Relaxed structures: Sc2Zn3Si

In Sc2Zn3Si, every Sc atom was replaced by La, Lu or Hf. Each began in the structure of Sc2Zn3Si, and the atoms and the lattice relaxed within its symmetry.

Sc2Zn3Si (Fmmm), relaxed in HISS:
{"group": "Fmmm", "cell": {"a": 6.495, "b": 8.5, "c": 14.699}, "sites": [["Sc", "8f", 0.25, 0.25, 0.25], ["Sc", "8g", 0.2485, 0, 0], ["Si", "8i", 0, 0, 0.3334], ["Zn", "8i", 0, 0, 0.1667], ["Zn", "16m", 0, 0.2476, 0.4168]]}

La2Zn3Si (Fmmm), relaxed in PBEsol:
{"group": "Fmmm", "cell": {"a": 7.852, "b": 8.781, "c": 15.147}, "sites": [["La", "8f", 0.25, 0.25, 0.25], ["La", "8g", 0.2409, 0, 0], ["Si", "8i", 0, 0, 0.3343], ["Zn", "8i", 0, 0, 0.1689], ["Zn", "16m", 0, 0.2446, 0.4163]]}

La2Zn3Si (Fmmm), relaxed in HSE06:
{"group": "Fmmm", "cell": {"a": 7.974, "b": 8.941, "c": 15.419}, "sites": [["La", "8f", 0.25, 0.25, 0.25], ["La", "8g", 0.2434, 0, 0], ["Si", "8i", 0, 0, 0.3341], ["Zn", "8i", 0, 0, 0.1692], ["Zn", "16m", 0, 0.2442, 0.4162]]}

La2Zn3Si (Fmmm), relaxed in HISS:
{"group": "Fmmm", "cell": {"a": 8.008, "b": 8.917, "c": 15.368}, "sites": [["La", "8f", 0.25, 0.25, 0.25], ["La", "8g", 0.2433, 0, 0], ["Si", "8i", 0, 0, 0.3341], ["Zn", "8i", 0, 0, 0.1693], ["Zn", "16m", 0, 0.2439, 0.4161]]}

Lu2Zn3Si (Fmmm), relaxed in PBEsol:
{"group": "Fmmm", "cell": {"a": 6.793, "b": 8.499, "c": 14.725}, "sites": [["Lu", "8f", 0.25, 0.25, 0.25], ["Lu", "8g", 0.2466, 0, 0], ["Si", "8i", 0, 0, 0.3334], ["Zn", "8i", 0, 0, 0.1667], ["Zn", "16m", 0, 0.2479, 0.4168]]}

Lu2Zn3Si (Fmmm), relaxed in HSE06:
{"group": "Fmmm", "cell": {"a": 6.985, "b": 8.631, "c": 14.945}, "sites": [["Lu", "8f", 0.25, 0.25, 0.25], ["Lu", "8g", 0.248, 0, 0], ["Si", "8i", 0, 0, 0.3331], ["Zn", "8i", 0, 0, 0.1667], ["Zn", "16m", 0, 0.2475, 0.4167]]}

Lu2Zn3Si (Fmmm), relaxed in HISS:
{"group": "Fmmm", "cell": {"a": 7.004, "b": 8.585, "c": 14.858}, "sites": [["Lu", "8f", 0.25, 0.25, 0.25], ["Lu", "8g", 0.2482, 0, 0], ["Si", "8i", 0, 0, 0.3331], ["Zn", "8i", 0, 0, 0.1669], ["Zn", "16m", 0, 0.2474, 0.4166]]}

Hf2Zn3Si (Fmmm), unstable to distortion according to a learned potential, relaxed in PBEsol:
{"group": "Fmmm", "cell": {"a": 6.306, "b": 8.341, "c": 14.434}, "sites": [["Hf", "8f", 0.25, 0.25, 0.25], ["Hf", "8g", 0.2476, 0, 0.5], ["Si", "8i", 0, 0, 0.3333], ["Zn", "8i", 0, 0, 0.1662], ["Zn", "16m", 0, 0.2489, 0.0831]]}

Hf2Zn3Si (Fmmm), unstable to distortion according to a learned potential, relaxed in HSE06:
{"group": "Fmmm", "cell": {"a": 6.373, "b": 8.445, "c": 14.613}, "sites": [["Hf", "8f", 0.25, 0.25, 0.25], ["Hf", "8g", 0.2456, 0, 0.5], ["Si", "8i", 0, 0, 0.3332], ["Zn", "8i", 0, 0, 0.1662], ["Zn", "16m", 0, 0.249, 0.0831]]}

Hf2Zn3Si (Fmmm), unstable to distortion according to a learned potential, relaxed in HISS:
{"group": "Fmmm", "cell": {"a": 6.372, "b": 8.399, "c": 14.536}, "sites": [["Hf", "8f", 0.25, 0.25, 0.25], ["Hf", "8g", 0.2458, 0, 0.5], ["Si", "8i", 0, 0, 0.3331], ["Zn", "8i", 0, 0, 0.1663], ["Zn", "16m", 0, 0.2492, 0.0832]]}

Lu2Zn3Si (Fmmm), held on the lattice of Sc2Zn3Si, relaxed in r2SCAN:
{"group": "Fmmm", "cell": {"a": 6.511, "b": 8.449, "c": 14.612}, "sites": [["Lu", "8f", 0.25, 0.25, 0.25], ["Lu", "8g", 0.2459, 0, 0], ["Si", "8i", 0, 0, 0.3336], ["Zn", "8i", 0, 0, 0.1669], ["Zn", "16m", 0, 0.2476, 0.4168]]}

Lu2Zn3Si (Fmmm), held on the lattice of Sc2Zn3Si, relaxed in PBEsol:
{"group": "Fmmm", "cell": {"a": 6.388, "b": 8.423, "c": 14.566}, "sites": [["Lu", "8f", 0.25, 0.25, 0.25], ["Lu", "8g", 0.2456, 0, 0], ["Si", "8i", 0, 0, 0.3337], ["Zn", "8i", 0, 0, 0.1668], ["Zn", "16m", 0, 0.2477, 0.4169]]}

Lu2Zn3Si (Fmmm), held on the lattice of Sc2Zn3Si, relaxed in HSE06:
{"group": "Fmmm", "cell": {"a": 6.492, "b": 8.538, "c": 14.766}, "sites": [["Lu", "8f", 0.25, 0.25, 0.25], ["Lu", "8g", 0.2462, 0, 0], ["Si", "8i", 0, 0, 0.3336], ["Zn", "8i", 0, 0, 0.1669], ["Zn", "16m", 0, 0.2472, 0.4169]]}

Lu2Zn3Si (Fmmm), held on the lattice of Sc2Zn3Si, relaxed in HISS:
{"group": "Fmmm", "cell": {"a": 6.495, "b": 8.5, "c": 14.699}, "sites": [["Lu", "8f", 0.25, 0.25, 0.25], ["Lu", "8g", 0.2461, 0, 0], ["Si", "8i", 0, 0, 0.3335], ["Zn", "8i", 0, 0, 0.167], ["Zn", "16m", 0, 0.247, 0.4168]]}
